Relaxed structures: TaRh2

Films of TaRh2 with (001) faces were cut to different thicknesses. Each has the bulk's composition, and bare surfaces. The in-plane lattice was held at the bulk's, and all atoms relaxed.

TaRh2 (Pnma), relaxed in r2SCAN:
{"group": "Pnma", "cell": {"a": 5.376, "b": 4.194, "c": 8.044}, "sites": [["Rh", "4c", 0.0602, 0.25, 0.2177], ["Rh", "4c", 0.1593, 0.25, 0.5654], ["Ta", "4c", 0.1756, 0.25, 0.8919]]}

The (001) surface of TaRh2 (Pnma), 4.1 Å film, relaxed in r2SCAN:
6
Lattice="5.3756 0 0 0 4.1936 0 0 0 15.8718" pbc="T T F"
Rh 0.818 1.048 6.588
Ta 3.506 1.048 6.98
Rh 2.162 3.145 7.936
Rh 4.849 3.145 7.936
Ta 0.818 1.048 8.891
Rh 3.506 1.048 9.284

The (001) surface of TaRh2 (Pnma), 4.1 Å film, relaxed in PBEsol:
6
Lattice="5.4585 0 0 0 3.9428 0 0 0 15.8718" pbc="T T F"
Rh 0.83 0.986 6.601
Ta 3.56 0.986 6.916
Rh 2.195 2.957 7.936
Rh 4.924 2.957 7.936
Ta 0.83 0.986 8.956
Rh 3.56 0.986 9.271

The (001) surface of TaRh2 (Pnma), 8.2 Å film, relaxed in r2SCAN:
12
Lattice="5.3756 0 0 0 4.1936 0 0 0 19.9868" pbc="T T F"
Rh 0.736 1.048 6.711
Ta 3.501 1.048 6.998
Rh 2.217 3.145 7.685
Rh 4.892 3.145 8.078
Ta 0.873 1.048 9.141
Rh 3.548 1.048 9.464
Rh 1.827 3.145 10.523
Ta 4.503 3.145 10.845
Rh 0.483 1.048 11.909
Rh 3.159 1.048 12.302
Ta 1.875 3.145 12.989
Rh 4.64 3.145 13.275

The (001) surface of TaRh2 (Pnma), 8.2 Å film, relaxed in PBEsol:
12
Lattice="5.4585 0 0 0 3.9428 0 0 0 19.9868" pbc="T T F"
Rh 0.722 0.986 6.657
Ta 3.515 0.986 6.888
Rh 2.151 2.957 7.77
Rh 4.873 2.957 7.926
Ta 0.853 0.986 9.144
Rh 3.565 0.986 9.387
Rh 1.893 2.957 10.6
Ta 4.606 2.957 10.843
Rh 0.585 0.986 12.061
Rh 3.307 0.986 12.217
Ta 1.943 2.957 13.098
Rh 4.736 2.957 13.329

The (001) surface of TaRh2 (Pnma), 12.3 Å film, relaxed in r2SCAN:
18
Lattice="5.3756 0 0 0 4.1936 0 0 0 24.1017" pbc="T T F"
Rh 0.775 1.048 6.746
Ta 3.538 1.048 7.046
Rh 2.256 3.145 7.733
Rh 4.925 3.145 8.144
Ta 0.914 1.048 9.168
Rh 3.57 1.048 9.53
Rh 1.845 3.145 10.589
Ta 4.461 3.145 10.895
Rh 0.328 1.048 11.799
Rh 3.016 1.048 12.303
Ta 1.774 3.145 13.207
Rh 4.532 3.145 13.513
Rh 0.882 1.048 14.571
Ta 3.602 1.048 14.934
Rh 2.237 3.145 15.958
Rh 4.943 3.145 16.369
Ta 0.85 1.048 17.056
Rh 3.463 1.048 17.355

The (001) surface of TaRh2 (Pnma), 12.3 Å film, relaxed in PBEsol:
18
Lattice="5.4585 0 0 0 3.9428 0 0 0 24.1017" pbc="T T F"
Rh 0.736 0.986 6.652
Ta 3.537 0.986 6.882
Rh 2.173 2.957 7.766
Rh 4.899 2.957 7.935
Ta 0.89 0.986 9.141
Rh 3.576 0.986 9.383
Rh 1.96 2.957 10.622
Ta 4.627 2.957 10.831
Rh 0.563 0.986 11.953
Rh 3.293 0.986 12.149
Ta 1.898 2.957 13.271
Rh 4.689 2.957 13.48
Rh 0.847 0.986 14.718
Ta 3.619 0.986 14.961
Rh 2.17 2.957 16.167
Rh 4.902 2.957 16.335
Ta 0.808 0.986 17.22
Rh 3.465 0.986 17.449

The (001) surface of TaRh2 (Pnma), 16.5 Å film, relaxed in r2SCAN:
24
Lattice="5.3756 0 0 0 4.1936 0 0 0 28.2166" pbc="T T F"
Rh 0.711 1.048 6.793
Ta 3.48 1.048 7.102
Rh 2.194 3.145 7.772
Rh 4.866 3.145 8.194
Ta 0.863 1.048 9.214
Rh 3.52 1.048 9.586
Rh 1.795 3.145 10.63
Ta 4.422 3.145 10.935
Rh 0.297 1.048 11.86
Rh 2.984 1.048 12.365
Ta 1.73 3.145 13.237
Rh 4.508 3.145 13.574
Rh 0.867 1.048 14.643
Ta 3.646 1.048 14.979
Rh 2.391 3.145 15.851
Rh 5.079 3.145 16.356
Ta 0.954 1.048 17.281
Rh 3.58 1.048 17.586
Rh 1.856 3.145 18.63
Ta 4.512 3.145 19.003
Rh 0.509 1.048 20.023
Rh 3.182 1.048 20.445
Ta 1.896 3.145 21.115
Rh 4.664 3.145 21.423

The (001) surface of TaRh2 (Pnma), 16.5 Å film, relaxed in PBEsol:
24
Lattice="5.4585 0 0 0 3.9428 0 0 0 28.2166" pbc="T T F"
Rh 0.684 0.986 6.652
Ta 3.488 0.986 6.883
Rh 2.122 2.957 7.764
Rh 4.849 2.957 7.936
Ta 0.843 0.986 9.142
Rh 3.53 0.986 9.386
Rh 1.918 2.957 10.619
Ta 4.586 2.957 10.828
Rh 0.526 0.986 11.957
Rh 3.252 0.986 12.153
Ta 1.854 2.957 13.263
Rh 4.661 2.957 13.484
Rh 0.797 0.986 14.732
Ta 3.604 0.986 14.954
Rh 2.206 2.957 16.063
Rh 4.933 2.957 16.26
Ta 0.873 0.986 17.389
Rh 3.541 0.986 17.598
Rh 1.929 2.957 18.831
Ta 4.615 2.957 19.074
Rh 0.61 0.986 20.28
Rh 3.336 0.986 20.453
Ta 1.97 2.957 21.333
Rh 4.774 2.957 21.565
